Relaxed structures from a DFT study of interstitial Fe in ZrO2 (P21/c)

They can include metastable forms and reference structures, such as a clean host or a free molecule. Learned potentials proposed many of the starting structures, and made any amorphous part.

A periodic cell (FeO96Zr48, charge -1, atomic moments summing to 1.1 μB), relaxed in r2SCAN:
145
Lattice="-4.2916 10.4506 -5.2504 -4.2916 -10.4506 -5.2504 -6.8758 0 10.5295" pbc="T T T"
Zr -7.76 0.209 -8.95
O -8.809 -1.355 -7.753
O -6.924 -4.352 -7.066
O -6.954 0.845 -7.04
Zr -10.361 -0.221 -6.758
Zr -8.113 -2.837 -6.353
Zr -8.111 2.387 -6.348
O -6.371 3.474 -6.08
O -6.391 -1.749 -6.045
O -4.553 -9.182 -5.383
O -4.542 -3.953 -5.372
O -4.54 1.262 -5.357
O -4.547 6.49 -5.366
O -9.689 1.258 -5.344
O -9.202 -1.273 -5.145
O -7.367 -3.491 -4.426
O -7.36 1.748 -4.423
O -7.365 6.97 -4.418
Zr -5.62 -7.619 -4.158
Zr -5.617 2.825 -4.153
Zr -5.632 8.052 -4.151
Zr -10.77 -2.397 -4.142
Zr -5.633 -2.395 -4.146
Zr -8.539 -5.029 -3.73
Zr -3.403 -4.994 -3.726
Zr -8.542 0.21 -3.72
Zr -3.394 0.215 -3.732
Zr -8.539 5.432 -3.722
Zr -3.369 5.461 -3.743
O -6.8 -6.11 -3.452
O -11.957 -0.872 -3.451
O -6.799 4.358 -3.451
O -6.798 -0.863 -3.448
O -5.018 -9.09 -2.712
O -10.116 -3.908 -2.747
O -4.973 -3.882 -2.736
O -10.108 1.335 -2.716
O -4.962 1.342 -2.736
O -4.96 6.565 -2.744
O -9.599 -1.379 -2.551
O -4.472 -6.57 -2.514
O -4.478 -1.347 -2.511
O -9.625 3.869 -2.504
O -4.478 3.876 -2.514
O -7.774 -4.407 -1.819
O -2.65 -4.351 -1.791
O -7.788 0.852 -1.796
O -2.639 0.865 -1.81
O -7.789 6.084 -1.796
O -12.958 0.846 -1.744
Zr -6.05 -5.465 -1.519
Zr -11.184 -0.263 -1.505
Zr -6.055 -0.227 -1.518
Zr -6.052 4.997 -1.526
Zr -8.948 -2.86 -1.126
Zr -3.829 -2.832 -1.095
Zr -8.973 2.376 -1.077
Zr -3.816 2.392 -1.103
Zr -8.976 7.615 -1.091
O -12.323 -1.893 -0.924
O -7.233 -6.992 -0.81
O -7.177 -1.799 -0.849
O -2.096 -1.745 -0.821
O -7.236 3.463 -0.831
O -2.084 3.487 -0.831
O -7.238 8.693 -0.816
O -10.517 -3.99 -0.118
O -5.38 -3.981 -0.108
O -10.599 1.284 -0.082
O -5.393 1.26 -0.111
O -10.553 6.501 -0.099
O -5.392 6.484 -0.119
O -9.855 -1.356 0.042
O -10.062 -6.512 0.13
O -4.908 -6.511 0.121
O -4.9 -1.271 0.125
O -4.919 3.945 0.114
O -10.035 3.984 0.111
O -8.226 -8.712 0.849
O -13.363 -3.491 0.813
O -8.181 -3.531 0.805
O -8.234 1.729 0.818
O -3.069 1.742 0.82
O -8.218 6.968 0.833
Fe -12.075 0.42 0.922
O -13.468 1.867 0.921
Zr -11.581 -2.327 1.034
Zr -6.485 -7.632 1.121
Zr -6.486 -2.404 1.105
Zr -6.504 2.809 1.102
Zr -11.63 2.935 1.132
Zr -9.402 -5.002 1.53
Zr -9.445 0.168 1.537
Zr -4.254 0.217 1.53
Zr -9.392 5.451 1.539
O -7.665 -6.108 1.821
O -7.67 -0.917 1.827
O -2.518 -0.863 1.805
O -7.663 4.345 1.804
O -12.825 4.427 1.841
O -12.959 -1.003 1.896
O -10.957 -3.874 2.519
O -5.817 -3.89 2.519
O -5.835 1.333 2.519
O -11.009 1.374 2.548
O -10.976 6.576 2.533
O -5.343 3.861 2.746
O -10.489 -6.576 2.757
O -10.482 -1.354 2.793
O -5.333 -1.353 2.753
O -10.491 3.901 2.765
O -10.495 9.104 2.757
O -8.636 -4.355 3.455
O -8.66 0.861 3.459
O -3.517 0.853 3.463
O -8.666 6.041 3.459
Zr -12.063 -5.433 3.734
Zr -6.905 -5.441 3.728
Zr -6.927 -0.23 3.731
Zr -6.915 4.993 3.737
Zr -12.077 -0.239 3.756
Zr -12.076 5.018 3.762
Zr -9.841 -8.048 4.162
Zr -9.836 -2.843 4.162
Zr -9.833 2.387 4.169
Zr -4.688 2.384 4.166
Zr -9.824 7.6 4.165
O -8.097 -6.958 4.448
O -8.093 3.461 4.443
O -8.1 -1.749 4.454
O -6.257 1.256 5.152
O -10.93 -6.479 5.379
O -10.932 -1.274 5.394
O -5.771 -1.271 5.38
O -10.922 3.957 5.389
O -10.939 9.174 5.376
O -9.095 -3.47 6.101
O -9.086 1.74 6.09
Zr -7.348 -2.393 6.369
Zr -7.346 2.822 6.367
Zr -5.107 0.205 6.801
O -8.53 -0.867 7.077
O -8.522 4.351 7.072
O -6.686 1.344 7.78
Zr -7.777 -0.226 8.999

A periodic cell (FeO96Zr48, charge +1, atomic moments summing to 3 μB), relaxed in r2SCAN:
145
Lattice="-4.2916 10.4506 -5.2504 -4.2916 -10.4506 -5.2504 -6.8758 0 10.5295" pbc="T T T"
Zr -7.86 0.222 -8.842
O -8.818 -1.338 -7.733
O -6.922 -4.345 -7.066
O -6.966 0.87 -7.024
Zr -10.399 -0.215 -6.726
Zr -8.105 -2.832 -6.344
Zr -8.125 2.425 -6.324
O -6.377 -1.736 -6.071
O -6.375 3.487 -6.064
O -4.528 -3.953 -5.371
O -4.534 1.266 -5.371
O -4.534 6.491 -5.363
O -4.575 -9.162 -5.325
O -9.683 1.269 -5.34
O -9.207 -1.27 -5.142
O -7.359 -3.481 -4.428
O -7.348 1.763 -4.422
O -7.363 6.968 -4.422
Zr -10.764 -2.426 -4.157
Zr -5.615 -2.399 -4.152
Zr -5.65 -7.597 -4.145
Zr -5.61 2.839 -4.143
Zr -5.645 8.049 -4.14
Zr -8.49 0.214 -3.756
Zr -8.546 -5.011 -3.718
Zr -3.386 -4.999 -3.725
Zr -3.385 0.217 -3.724
Zr -8.545 5.442 -3.709
Zr -3.381 5.448 -3.729
O -11.923 -0.87 -3.458
O -6.772 -0.86 -3.453
O -6.811 -6.08 -3.436
O -6.806 4.356 -3.437
O -5.049 -9.058 -2.677
O -10.119 -3.895 -2.723
O -4.961 -3.879 -2.736
O -10.071 1.337 -2.748
O -4.958 1.346 -2.735
O -4.957 6.573 -2.737
O -9.549 -1.394 -2.554
O -4.478 -6.556 -2.508
O -4.468 -1.345 -2.509
O -9.64 3.877 -2.494
O -4.476 3.886 -2.509
O -7.787 -4.371 -1.796
O -2.633 -4.351 -1.805
O -7.794 0.85 -1.795
O -12.863 0.907 -1.796
O -2.631 0.874 -1.801
O -7.792 6.093 -1.793
Zr -11.029 -0.223 -1.638
Zr -6.052 -5.441 -1.514
Zr -6.048 -0.223 -1.514
Zr -6.053 5.007 -1.522
Zr -8.947 -2.855 -1.086
Zr -3.819 -2.829 -1.098
Zr -8.952 2.4 -1.091
Zr -3.823 2.395 -1.095
Zr -8.988 7.611 -1.088
O -7.239 -6.97 -0.804
O -7.219 -1.759 -0.815
O -12.384 -1.733 -0.835
O -2.075 -1.746 -0.811
O -7.234 3.481 -0.809
O -2.094 3.498 -0.817
O -7.25 8.687 -0.809
O -10.547 -3.962 -0.091
O -5.389 -3.959 -0.104
O -10.562 1.266 -0.115
O -5.401 1.267 -0.106
O -10.555 6.491 -0.092
O -5.388 6.491 -0.112
Fe -12.885 -0.002 0.022
O -10.069 -6.498 0.139
O -4.918 -6.493 0.131
O -10.022 -1.29 0.094
O -4.905 -1.269 0.124
O -10.063 3.959 0.132
O -4.916 3.957 0.123
O -8.22 -8.716 0.839
O -13.354 -3.485 0.825
O -8.211 -3.499 0.836
O -8.229 1.744 0.83
O -3.087 1.757 0.834
O -8.222 6.963 0.833
O -13.381 1.73 0.882
Zr -6.493 -7.62 1.112
Zr -11.604 -2.426 1.115
Zr -6.482 -2.397 1.114
Zr -6.487 2.828 1.118
Zr -11.618 2.861 1.134
Zr -9.396 -5.015 1.546
Zr -9.401 0.211 1.529
Zr -4.258 0.221 1.532
Zr -9.398 5.446 1.542
O -7.675 -6.107 1.834
O -12.902 -0.907 1.843
O -7.674 -0.875 1.82
O -2.512 -0.851 1.814
O -7.672 4.35 1.824
O -12.823 4.353 1.836
O -10.971 -3.88 2.529
O -5.83 -3.887 2.528
O -10.999 1.339 2.519
O -5.838 1.344 2.528
O -10.981 6.57 2.538
O -10.521 -1.342 2.737
O -10.502 -6.572 2.768
O -5.348 -1.348 2.754
O -10.493 3.88 2.76
O -5.345 3.878 2.755
O -10.473 9.111 2.779
O -8.654 -4.358 3.468
O -8.664 0.862 3.454
O -3.534 0.859 3.472
O -8.651 6.096 3.463
Zr -6.925 -5.449 3.748
Zr -6.921 -0.218 3.743
Zr -6.92 4.999 3.744
Zr -12.077 -5.436 3.752
Zr -12.075 -0.211 3.759
Zr -12.076 5.003 3.756
Zr -9.869 -8.025 4.183
Zr -9.831 -2.828 4.171
Zr -9.832 2.388 4.17
Zr -4.691 2.398 4.171
Zr -9.856 7.588 4.164
O -8.119 -6.967 4.473
O -8.102 -1.741 4.456
O -8.099 3.475 4.455
O -6.26 1.262 5.169
O -10.926 -6.489 5.39
O -10.923 -1.262 5.38
O -5.771 -1.267 5.39
O -10.919 3.959 5.39
O -10.91 9.184 5.413
O -9.083 -3.476 6.093
O -9.08 1.74 6.093
Zr -7.35 -2.389 6.379
Zr -7.351 2.828 6.378
Zr -5.106 0.21 6.79
O -8.518 -0.862 7.095
O -8.528 4.357 7.08
O -6.66 1.342 7.812
Zr -7.78 -0.212 9.02

A periodic cell (FeO96Zr48, charge +3, atomic moments summing to 2.9 μB), relaxed in r2SCAN:
145
Lattice="-4.2916 10.4506 -5.2504 -4.2916 -10.4506 -5.2504 -6.8758 0 10.5295" pbc="T T T"
Zr -7.967 0.236 -8.827
O -8.812 -1.324 -7.735
O -6.93 -4.344 -7.065
O -6.973 0.871 -7.079
Zr -10.427 -0.215 -6.705
Zr -8.107 -2.825 -6.34
Zr -8.125 2.438 -6.318
O -6.364 -1.728 -6.141
O -6.375 3.484 -6.064
O -4.531 -3.958 -5.367
O -4.536 1.27 -5.373
O -4.531 6.499 -5.362
O -4.562 -9.155 -5.313
O -9.68 1.268 -5.337
O -9.21 -1.268 -5.145
O -7.358 -3.462 -4.434
O -7.338 1.765 -4.432
O -7.372 6.975 -4.418
Zr -10.765 -2.437 -4.163
Zr -5.606 -2.4 -4.162
Zr -5.686 -7.583 -4.148
Zr -5.605 2.852 -4.139
Zr -5.669 8.044 -4.14
Zr -8.464 0.216 -3.777
Zr -8.549 -5.006 -3.722
Zr -3.392 -5.001 -3.718
Zr -3.387 0.219 -3.722
Zr -8.546 5.435 -3.709
Zr -3.386 5.45 -3.726
O -6.751 -0.846 -3.48
O -6.812 -6.064 -3.44
O -11.916 -0.869 -3.404
O -6.803 4.363 -3.439
O -5.081 -9.046 -2.669
O -10.119 -3.892 -2.716
O -4.964 -3.876 -2.737
O -10.078 1.325 -2.747
O -4.956 1.355 -2.733
O -4.96 6.588 -2.732
O -9.517 -1.404 -2.562
O -4.48 -6.558 -2.516
O -4.461 -1.345 -2.512
O -9.639 3.863 -2.499
O -4.471 3.899 -2.511
O -7.787 -4.387 -1.792
O -2.633 -4.358 -1.811
O -7.805 0.832 -1.797
O -2.631 0.882 -1.798
O -7.796 6.088 -1.792
Zr -10.922 -0.235 -1.655
O -12.94 0.781 -1.612
Zr -6.05 -5.445 -1.51
Zr -6.039 -0.22 -1.517
Zr -6.053 5.016 -1.522
Zr -8.913 -2.867 -1.084
Zr -3.825 -2.831 -1.104
Zr -8.929 2.407 -1.091
Zr -3.838 2.401 -1.097
Zr -8.994 7.599 -1.092
O -7.241 -6.988 -0.797
O -7.206 -1.764 -0.821
O -2.067 -1.755 -0.818
O -12.422 -1.611 -0.771
O -7.227 3.476 -0.813
O -2.096 3.496 -0.818
O -7.261 8.686 -0.8
O -10.551 -3.95 -0.087
O -5.39 -3.962 -0.103
O -10.563 1.237 -0.11
O -5.408 1.267 -0.104
O -10.555 6.485 -0.086
O -5.395 6.496 -0.104
Fe -12.883 0 0.024
O -10.067 -6.492 0.136
O -4.912 -6.496 0.122
O -10.035 -1.295 0.081
O -4.898 -1.267 0.123
O -10.067 3.952 0.131
O -4.917 3.962 0.122
O -8.21 -3.495 0.836
O -13.354 -3.446 0.838
O -13.343 1.611 0.819
O -8.239 1.755 0.837
O -3.101 1.764 0.84
O -8.223 6.967 0.833
O -8.235 -8.722 0.91
Zr -6.492 -7.626 1.108
Zr -11.562 -2.5 1.126
Zr -6.469 -2.401 1.116
Zr -6.481 2.831 1.123
Zr -11.582 2.867 1.134
Zr -9.375 -5.025 1.548
Zr -9.382 0.21 1.538
Zr -4.268 0.22 1.536
Zr -9.393 5.456 1.546
O -12.825 -0.781 1.659
O -7.667 -6.105 1.834
O -7.676 -0.882 1.817
O -2.502 -0.832 1.816
O -12.845 4.3 1.832
O -7.673 4.358 1.83
O -10.961 -3.896 2.541
O -5.835 -3.898 2.53
O -10.992 1.349 2.522
O -5.846 1.345 2.531
O -10.989 6.563 2.542
O -10.563 -1.353 2.73
O -10.513 -6.554 2.757
O -5.351 -1.355 2.752
O -10.486 3.889 2.756
O -5.343 3.876 2.756
O -10.482 9.103 2.776
O -8.655 -4.371 3.476
O -3.556 0.846 3.499
O -8.671 0.852 3.459
O -8.63 6.151 3.467
Zr -12.099 -5.425 3.75
Zr -6.921 -5.449 3.745
Zr -6.92 -0.219 3.741
Zr -6.914 5.002 3.737
Zr -12.06 -0.17 3.769
Zr -12.082 4.995 3.752
Zr -9.912 -7.95 4.172
Zr -9.827 -2.83 4.18
Zr -9.822 2.4 4.173
Zr -4.702 2.401 4.181
Zr -9.892 7.584 4.165
O -8.095 3.479 4.449
O -8.12 -7.004 4.46
O -8.101 -1.746 4.454
O -6.262 1.256 5.174
O -10.923 -6.5 5.385
O -10.921 -1.256 5.375
O -5.771 -1.269 5.392
O -10.92 3.967 5.385
O -10.911 9.214 5.408
O -9.088 -3.478 6.099
O -9.082 1.747 6.095
Zr -7.361 -2.399 6.376
Zr -7.356 2.83 6.369
Zr -5.123 0.17 6.78
O -8.512 -0.851 7.089
O -8.528 4.372 7.072
O -6.619 1.353 7.819
Zr -7.8 -0.21 9.01

A periodic cell (FeO96Zr48, atomic moments summing to 2.1 μB), relaxed in r2SCAN:
145
Lattice="-4.2916 10.4506 -5.2504 -4.2916 -10.4506 -5.2504 -6.8758 0 10.5295" pbc="T T T"
Zr -7.671 0.229 -8.977
O -8.776 -1.342 -7.764
O -6.927 0.869 -7.056
O -6.935 -4.352 -7.049
Zr -10.343 -0.204 -6.779
Zr -8.105 -2.82 -6.344
Zr -8.106 2.396 -6.348
O -6.365 -1.74 -6.059
O -6.358 3.47 -6.074
O -4.507 -9.183 -5.367
O -4.535 -3.958 -5.362
O -9.681 1.27 -5.358
O -4.515 1.273 -5.376
O -4.528 6.485 -5.357
O -9.192 -1.254 -5.132
O -7.355 -3.464 -4.418
O -7.349 1.745 -4.43
O -7.353 6.967 -4.439
Zr -5.635 -7.614 -4.15
Zr -10.763 -2.382 -4.142
Zr -5.624 -2.39 -4.135
Zr -5.62 2.842 -4.14
Zr -5.608 8.052 -4.142
Zr -3.365 0.239 -3.774
Zr -8.54 -4.993 -3.713
Zr -3.382 -5.027 -3.743
Zr -8.528 0.229 -3.71
Zr -8.547 5.443 -3.705
Zr -3.39 5.438 -3.714
O -6.804 -6.074 -3.434
O -11.931 -0.851 -3.439
O -6.777 -0.857 -3.424
O -6.815 4.36 -3.436
O -4.942 1.347 -2.762
O -4.961 -9.107 -2.741
O -10.111 -3.86 -2.722
O -4.961 -3.895 -2.737
O -10.112 1.354 -2.728
O -4.965 6.582 -2.736
O -4.481 -6.576 -2.513
O -4.409 -1.354 -2.467
O -9.613 -1.332 -2.495
O -9.632 3.894 -2.496
O -4.5 3.881 -2.501
O -2.636 -4.428 -1.813
O -7.786 -4.343 -1.785
O -12.937 0.86 -1.779
O -7.78 0.914 -1.801
O -2.511 0.953 -1.829
O -7.787 6.115 -1.802
Zr -6.066 -5.458 -1.516
Zr -11.197 -0.216 -1.504
Zr -6.027 -0.165 -1.503
Zr -6.058 5.011 -1.508
Zr -3.818 -2.951 -1.111
Zr -8.954 -2.811 -1.081
Zr -8.97 2.409 -1.079
Zr -8.97 7.633 -1.087
Zr -3.88 2.363 -1.036
O -1.989 -1.834 -0.928
O -7.24 -6.963 -0.8
O -12.381 -1.743 -0.795
O -7.22 -1.728 -0.793
O -7.269 3.531 -0.784
O -2.1 3.487 -0.8
O -7.23 8.72 -0.824
Fe -3.388 -0.367 -0.747
O -5.408 -3.98 -0.092
O -10.535 -3.944 -0.089
O -10.553 1.274 -0.101
O -10.548 6.512 -0.095
O -5.389 6.513 -0.107
O -5.575 1.358 -0.014
O -10.061 -6.482 0.144
O -4.9 -6.499 0.122
O -10.059 -1.259 0.138
O -4.886 -1.256 0.133
O -10.071 3.982 0.132
O -4.928 3.986 0.137
O -8.215 -8.685 0.847
O -13.361 1.75 0.845
O -8.218 6.994 0.834
O -13.37 -3.485 0.854
O -8.219 -3.461 0.854
O -8.271 1.795 0.873
O -3.102 1.805 0.883
Zr -6.475 -7.611 1.119
Zr -11.635 -2.392 1.129
Zr -6.496 -2.377 1.114
Zr -11.625 2.834 1.119
Zr -6.512 2.866 1.148
Zr -9.404 0.229 1.546
Zr -9.404 5.467 1.541
Zr -9.401 -4.995 1.554
Zr -4.318 0.266 1.608
O -7.663 -6.08 1.823
O -12.817 -0.866 1.835
O -2.524 -0.855 1.755
O -7.669 -0.849 1.832
O -12.806 4.354 1.817
O -7.679 4.409 1.84
O -10.978 -3.878 2.539
O -5.826 -3.865 2.528
O -10.979 1.351 2.533
O -10.982 6.573 2.54
O -5.875 1.394 2.596
O -10.432 9.091 2.74
O -10.495 -6.566 2.766
O -10.496 -1.342 2.77
O -5.359 -1.33 2.767
O -10.481 3.886 2.759
O -5.338 3.911 2.769
O -8.655 -4.355 3.477
O -8.669 0.861 3.486
O -3.498 0.887 3.483
O -8.653 6.106 3.475
Zr -6.913 -5.43 3.745
Zr -12.086 -5.456 3.764
Zr -12.068 -0.213 3.752
Zr -6.932 -0.21 3.767
Zr -12.048 4.993 3.751
Zr -6.914 5.031 3.753
Zr -9.813 -8.046 4.174
Zr -9.841 -2.834 4.177
Zr -9.824 2.408 4.165
Zr -4.693 2.415 4.183
Zr -9.823 7.612 4.184
O -8.087 -6.966 4.443
O -8.105 -1.749 4.455
O -8.085 3.489 4.453
O -6.255 1.275 5.18
O -10.919 -6.496 5.387
O -10.92 -1.26 5.403
O -5.772 -1.258 5.378
O -10.914 3.956 5.395
O -10.902 9.183 5.396
O -9.089 -3.475 6.109
O -9.068 1.757 6.088
Zr -7.347 -2.394 6.371
Zr -7.337 2.844 6.38
Zr -5.08 0.224 6.777
O -8.489 -0.831 7.06
O -8.532 4.356 7.089
O -6.647 1.351 7.779
Zr -7.645 -0.214 8.959

A periodic cell (FeO96Zr48, atomic moments summing to 2.2 μB), relaxed in r2SCAN:
145
Lattice="-4.2916 10.4506 -5.2504 -4.2916 -10.4506 -5.2504 -6.8758 0 10.5295" pbc="T T T"
Zr -7.693 0.225 -8.966
O -8.774 -1.346 -7.749
O -6.918 -4.366 -7.074
O -6.939 0.868 -7.036
Zr -10.347 -0.227 -6.754
Zr -8.088 -2.844 -6.378
Zr -8.11 2.414 -6.354
O -6.339 -1.773 -6.096
O -6.368 3.487 -6.075
O -4.535 -9.185 -5.358
O -4.483 -3.973 -5.372
O -9.694 1.277 -5.356
O -4.543 1.273 -5.354
O -4.534 6.489 -5.362
O -9.134 -1.277 -5.091
O -7.24 -3.594 -4.512
O -7.379 1.817 -4.425
O -7.361 6.971 -4.426
Zr -5.514 -2.427 -4.189
Zr -5.644 -7.611 -4.134
Zr -10.728 -2.437 -4.107
Zr -5.62 2.842 -4.144
Zr -5.623 8.053 -4.145
Zr -8.604 -4.991 -3.689
Zr -3.357 -5.021 -3.728
Zr -3.389 0.218 -3.716
Zr -8.548 0.307 -3.728
Zr -8.541 5.448 -3.721
Zr -3.385 5.43 -3.729
O -6.735 -0.747 -3.545
O -6.836 -6.107 -3.412
O -11.923 -0.876 -3.41
O -6.799 4.37 -3.439
Fe -7.867 -2.353 -3.102
O -4.97 -9.102 -2.729
O -4.905 -3.904 -2.741
O -10.134 1.371 -2.713
O -4.965 1.352 -2.724
O -4.954 6.568 -2.734
O -10.267 -3.952 -2.631
O -4.489 -6.565 -2.507
O -9.568 -1.351 -2.481
O -4.462 -1.343 -2.498
O -9.627 3.89 -2.497
O -4.478 3.883 -2.504
O -7.762 -4.238 -1.86
O -2.609 -4.359 -1.8
O -12.935 0.856 -1.77
O -7.786 0.879 -1.806
O -2.633 0.873 -1.794
O -7.784 6.097 -1.797
Zr -6.063 -5.43 -1.537
Zr -11.211 -0.225 -1.502
Zr -6.045 -0.214 -1.517
Zr -6.057 5 -1.514
Zr -3.809 -2.84 -1.105
Zr -8.978 2.395 -1.079
Zr -3.825 2.395 -1.088
Zr -8.953 7.616 -1.074
Zr -9.098 -2.862 -0.955
O -7.279 -1.741 -0.857
O -7.267 -6.926 -0.794
O -12.387 -1.761 -0.787
O -2.082 -1.743 -0.811
O -7.249 3.483 -0.804
O -2.093 3.484 -0.803
O -7.209 8.702 -0.785
O -5.4 -3.949 -0.117
O -10.545 1.257 -0.089
O -5.399 1.255 -0.109
O -10.535 6.492 -0.095
O -5.386 6.491 -0.107
O -10.621 -4.016 -0.007
O -4.92 -6.48 0.115
O -4.929 -1.275 0.117
O -4.935 3.95 0.121
O -10.063 3.951 0.135
O -10.065 -6.522 0.152
O -10.098 -1.279 0.161
O -8.209 -8.715 0.836
O -8.22 1.726 0.83
O -3.076 1.737 0.831
O -8.203 6.943 0.841
O -13.398 -3.472 0.867
O -8.222 -3.524 0.856
O -13.373 1.739 0.856
Zr -6.493 -7.597 1.115
Zr -6.485 -2.407 1.102
Zr -11.631 2.821 1.129
Zr -6.491 2.82 1.118
Zr -11.677 -2.399 1.167
Zr -4.251 0.208 1.534
Zr -9.428 -5.04 1.583
Zr -9.4 0.211 1.551
Zr -9.397 5.437 1.551
O -7.678 -6.105 1.844
O -12.835 -0.859 1.845
O -7.667 -0.89 1.812
O -2.515 -0.875 1.823
O -12.806 4.345 1.835
O -7.69 4.315 1.841
O -5.822 -3.879 2.52
O -10.976 1.331 2.539
O -5.821 1.331 2.525
O -10.978 6.568 2.531
O -10.981 -3.883 2.569
O -10.502 -6.584 2.782
O -5.334 -1.355 2.752
O -10.5 -1.347 2.765
O -10.491 3.861 2.765
O -5.352 3.862 2.763
O -10.484 9.102 2.767
O -8.648 -4.372 3.481
O -8.648 0.853 3.465
O -3.494 0.865 3.458
O -8.695 6.053 3.5
Zr -6.904 -0.228 3.742
Zr -12.069 -5.453 3.766
Zr -6.907 -5.445 3.754
Zr -12.07 -0.214 3.764
Zr -12.053 5.004 3.755
Zr -6.944 4.972 3.773
Zr -9.832 -8.065 4.19
Zr -9.808 -2.826 4.166
Zr -9.84 2.375 4.179
Zr -4.681 2.386 4.168
Zr -9.835 7.613 4.178
O -8.071 -1.753 4.449
O -8.097 -6.974 4.461
O -8.11 3.436 4.468
O -6.248 1.25 5.16
O -10.93 -6.506 5.404
O -5.751 -1.275 5.389
O -10.861 -1.24 5.368
O -10.919 3.95 5.395
O -10.927 9.184 5.399
O -9.068 -3.477 6.1
O -9.086 1.729 6.105
Zr -7.337 -2.393 6.379
Zr -7.35 2.806 6.384
Zr -5.086 0.205 6.8
O -8.523 -0.871 7.089
O -8.522 4.344 7.086
O -6.67 1.332 7.792
Zr -7.775 -0.22 9.008

A periodic cell (FeO48Zr24, atomic moments summing to 2.1 μB), relaxed in r2SCAN:
73
Lattice="6.0144 -5.2253 -5.2696 6.0144 5.2253 -5.2696 3.4302 0 10.5104" pbc="T T T"
O 8.509 0.884 -7.06
Zr 10.246 -0.201 -6.811
Zr 7.339 -2.824 -6.387
Zr 7.335 2.421 -6.357
O 9.058 -1.728 -6.108
O 10.906 1.299 -5.39
O 6.21 -1.256 -5.175
O 11.364 -1.233 -5.188
O 6.247 3.98 -5.159
O 8.063 -3.456 -4.457
O 8.067 1.774 -4.428
Zr 9.802 -2.358 -4.182
Zr 9.846 2.821 -4.159
Zr 6.886 0.237 -3.744
Zr 11.983 0.263 -3.727
O 8.61 -0.854 -3.474
O 5.33 -3.867 -2.773
O 5.309 1.367 -2.762
O 10.327 1.314 -2.686
O 10.956 -1.323 -2.555
O 5.812 -1.347 -2.541
O 5.817 3.901 -2.538
O 12.802 0.959 -1.867
O 7.647 -4.38 -1.83
O 7.583 0.835 -1.775
O 2.531 0.874 -1.811
Zr 14.536 -0.179 -1.574
Zr 4.251 -0.212 -1.531
Zr 9.354 -0.214 -1.526
Zr 6.484 -2.828 -1.15
Zr 6.463 2.432 -1.125
Zr 11.474 2.383 -0.989
O 8.24 -1.803 -0.882
O 8.223 3.473 -0.854
O 3.078 -1.736 -0.816
O 4.878 1.284 -0.13
O 9.942 1.241 -0.041
O 5.44 -1.26 0.12
O 10.603 -1.229 0.06
O 7.307 -3.545 0.733
O 12.358 1.739 0.819
O 7.146 1.88 0.836
Zr 9.059 -2.422 1.037
Zr 8.909 2.872 1.128
Zr 0.901 0.221 1.51
Zr 11.16 0.217 1.541
Zr 6.022 0.307 1.493
O 7.855 -0.693 1.659
O 12.926 -0.851 1.789
O 2.661 -0.836 1.791
O 7.754 4.417 1.797
Fe 6.814 -2.333 2.247
O 9.695 -3.891 2.487
O 4.441 1.39 2.505
O 9.605 1.384 2.542
O 5.009 -1.333 2.727
O 10.125 -1.321 2.727
O 10.097 3.905 2.737
O 6.786 0.885 3.423
Zr 3.37 -0.204 3.711
Zr 8.532 -0.185 3.702
Zr 5.62 2.429 4.125
O 7.283 -1.73 4.351
O 7.363 3.507 4.404
O 9.172 -3.935 5.109
O 4.081 1.259 5.112
O 9.179 1.279 5.129
O 4.482 -1.256 5.393
O 6.365 1.773 6.059
Zr 8.096 -2.396 6.319
Zr 8.094 2.856 6.342
Zr 5.213 0.224 6.774
O 6.93 -0.872 7.042
